Relaxed structures: AuAlSSe

In AuAlSSe, every Al atom was replaced by Sc, Ga or In. Each began in the structure of AuAlSSe, and the atoms and the lattice relaxed within its symmetry.

AuInSSe (P3m1), unstable to distortion according to a learned potential, relaxed in PBE+D3(BJ) (GPAW) (doubtful):
{"group": "P3m1", "cell": {"a": 4.197, "c": 6.826}, "sites": [["Au", "1c", "2/3", "1/3", 0.442], ["In", "1b", "1/3", "2/3", 0.0389], ["S", "1b", "1/3", "2/3", 0.4], ["Se", "1c", "2/3", "1/3", 0.8691]]}

AuGaSSe (P3m1), held on the lattice of AuAlSSe, relaxed in PBE+D3(BJ) (GPAW) (doubtful):
{"group": "P3m1", "cell": {"a": 4.039, "c": 6.581}, "sites": [["Au", "1c", "2/3", "1/3", 0.4616], ["Ga", "1b", "1/3", "2/3", 0.0325], ["S", "1b", "1/3", "2/3", 0.3777], ["Se", "1c", "2/3", "1/3", 0.8782]]}
